Relaxed structures: Bi2Te3

In Bi2Te3, one Te atom in 21 (6-fold site) was replaced by Si or Se. All runs used one cell of 35 atoms, in which the atoms and the lattice relaxed.

Bi2Te3 (R-3m), relaxed in rVV10 (our DFT code):
{"group": "R-3m", "cell": {"a": 4.489, "c": 31.096}, "sites": [["Bi", "6c", 0, 0, 0.3999], ["Te", "3a", 0, 0, 0], ["Te", "6c", 0, 0, 0.2109]]}

Bi2Te3 (R-3m), relaxed in r2SCAN+D3(BJ)-ATM (our DFT code):
{"group": "R-3m", "cell": {"a": 4.398, "c": 31.56}, "sites": [["Bi", "6c", 0, 0, 0.398], ["Te", "3a", 0, 0, 0], ["Te", "6c", 0, 0, 0.2145]]}

Bi2Te3 (R-3m), relaxed in HSE06+D3(BJ) (our DFT code):
{"group": "R-3m", "cell": {"a": 4.318, "c": 30.236}, "sites": [["Bi", "6c", 0, 0, 0.3997], ["Te", "3a", 0, 0, 0], ["Te", "6c", 0, 0, 0.2105]]}

Si substituting for Te (6-fold site) in Bi2Te3 (R-3m), 1 in 21, relaxed in r2SCAN+D3(BJ) (our DFT code):
{"group": "R-3", "cell": {"a": 11.554, "c": 30.936}, "sites": [["Bi", "6c", 0, 0, 0.4021], ["Bi", "18f", 0.0444, 0.8216, 0.0598], ["Bi", "18f", 0.0509, 0.8098, 0.2665], ["Si", "3a", 0, 0, 0], ["Te", "6c", 0, 0, 0.2115], ["Te", "18f", 0.0417, 0.8023, 0.4542], ["Te", "18f", 0.0468, 0.8115, 0.8802], ["Te", "18f", 0.0471, 0.8108, 0.6665]]}

Si substituting for Te (6-fold site) in Bi2Te3 (R-3m), 1 in 21, relaxed in rVV10 (our DFT code):
{"group": "R-3", "cell": {"a": 11.824, "c": 30.74}, "sites": [["Bi", "6c", 0, 0, 0.4024], ["Bi", "18f", 0.045, 0.8211, 0.062], ["Bi", "18f", 0.0508, 0.8103, 0.2655], ["Si", "3a", 0, 0, 0], ["Te", "6c", 0, 0, 0.2091], ["Te", "18f", 0.0418, 0.8031, 0.4569], ["Te", "18f", 0.0472, 0.8106, 0.6665], ["Te", "18f", 0.0474, 0.8109, 0.8774]]}

Si substituting for Te (6-fold site) in Bi2Te3 (R-3m), 1 in 21, relaxed in r2SCAN+D3(BJ)-ATM (our DFT code):
{"group": "R-3", "cell": {"a": 11.568, "c": 31.069}, "sites": [["Bi", "6c", 0, 0, 0.4019], ["Bi", "18f", 0.0443, 0.8216, 0.0597], ["Bi", "18f", 0.051, 0.8098, 0.2667], ["Si", "3a", 0, 0, 0], ["Te", "6c", 0, 0, 0.212], ["Te", "18f", 0.0419, 0.8024, 0.4537], ["Te", "18f", 0.0468, 0.8114, 0.8806], ["Te", "18f", 0.0472, 0.8106, 0.6665]]}

Si substituting for Te (6-fold site) in Bi2Te3 (R-3m), 1 in 21, relaxed in HSE06+D3(BJ) (our DFT code):
{"group": "R-3", "cell": {"a": 11.333, "c": 29.907}, "sites": [["Bi", "6c", 0, 0, 0.4041], ["Bi", "18f", 0.0445, 0.8215, 0.0609], ["Bi", "18f", 0.0507, 0.8095, 0.265], ["Si", "3a", 0, 0, 0], ["Te", "6c", 0, 0, 0.2083], ["Te", "18f", 0.0416, 0.8015, 0.4579], ["Te", "18f", 0.0464, 0.8113, 0.6664], ["Te", "18f", 0.0472, 0.8118, 0.8772]]}

Si substituting for Te (6-fold site) in Bi2Te3 (R-3m), 1 in 21, relaxed in LDA (CP2K):
{"group": "R-3", "cell": {"a": 11.503, "c": 29.726}, "sites": [["Bi", "6c", 0, 0, 0.4028], ["Bi", "18f", 0.0446, 0.8215, 0.0616], ["Bi", "18f", 0.0512, 0.8103, 0.2654], ["Si", "3a", 0, 0, 0], ["Te", "6c", 0, 0, 0.2077], ["Te", "18f", 0.0413, 0.8022, 0.4582], ["Te", "18f", 0.0472, 0.811, 0.8762], ["Te", "18f", 0.0473, 0.811, 0.6665]]}

Se substituting for Te (6-fold site) in Bi2Te3 (R-3m), 1 in 21, relaxed in r2SCAN+D3(BJ) (our DFT code):
{"group": "R-3", "cell": {"a": 11.589, "c": 31.322}, "sites": [["Bi", "6c", 0, 0, 0.3984], ["Bi", "18f", 0.0465, 0.814, 0.0629], ["Bi", "18f", 0.0488, 0.8102, 0.268], ["Se", "3a", 0, 0, 0], ["Te", "6c", 0, 0, 0.2133], ["Te", "18f", 0.041, 0.8026, 0.4519], ["Te", "18f", 0.0472, 0.8099, 0.8808], ["Te", "18f", 0.0477, 0.8101, 0.6667]]}

Se substituting for Te (6-fold site) in Bi2Te3 (R-3m), 1 in 21, relaxed in rVV10 (our DFT code):
{"group": "R-3", "cell": {"a": 11.845, "c": 30.982}, "sites": [["Bi", "6c", 0, 0, 0.4001], ["Bi", "18f", 0.0465, 0.2324, 0.0645], ["Bi", "18f", 0.049, 0.2387, 0.2664], ["Se", "3a", 0, 0, 0], ["Te", "6c", 0, 0, 0.2102], ["Te", "18f", 0.0412, 0.2383, 0.4551], ["Te", "18f", 0.0474, 0.2375, 0.8777], ["Te", "18f", 0.0478, 0.2376, 0.6667]]}

Se substituting for Te (6-fold site) in Bi2Te3 (R-3m), 1 in 21, relaxed in r2SCAN+D3(BJ)-ATM (our DFT code):
{"group": "R-3", "cell": {"a": 11.602, "c": 31.49}, "sites": [["Bi", "6c", 0, 0, 0.3981], ["Bi", "18f", 0.0465, 0.2325, 0.0626], ["Bi", "18f", 0.0488, 0.2386, 0.2683], ["Se", "3a", 0, 0, 0], ["Te", "6c", 0, 0, 0.2139], ["Te", "18f", 0.041, 0.2384, 0.4513], ["Te", "18f", 0.0472, 0.2374, 0.8814], ["Te", "18f", 0.0477, 0.2375, 0.6667]]}

Se substituting for Te (6-fold site) in Bi2Te3 (R-3m), 1 in 21, relaxed in HSE06+D3(BJ) (our DFT code):
{"group": "R-3", "cell": {"a": 11.394, "c": 30.156}, "sites": [["Bi", "6c", 0, 0, 0.4], ["Bi", "18f", 0.0463, 0.8142, 0.0642], ["Bi", "18f", 0.0489, 0.8102, 0.2665], ["Se", "3a", 0, 0, 0], ["Te", "6c", 0, 0, 0.2099], ["Te", "18f", 0.0405, 0.8022, 0.4553], ["Te", "18f", 0.0474, 0.8099, 0.8774], ["Te", "18f", 0.0476, 0.8104, 0.6667]]}

Se substituting for Te (6-fold site) in Bi2Te3 (R-3m), 1 in 21, relaxed in LDA (CP2K):
{"group": "R-3", "cell": {"a": 11.53, "c": 29.961}, "sites": [["Bi", "6c", 0, 0, 0.4001], ["Bi", "18f", 0.0464, 0.8144, 0.0645], ["Bi", "18f", 0.0491, 0.8104, 0.2664], ["Se", "3a", 0, 0, 0], ["Te", "6c", 0, 0, 0.2089], ["Te", "18f", 0.041, 0.8027, 0.4563], ["Te", "18f", 0.0474, 0.8098, 0.8764], ["Te", "18f", 0.0477, 0.81, 0.6667]]}
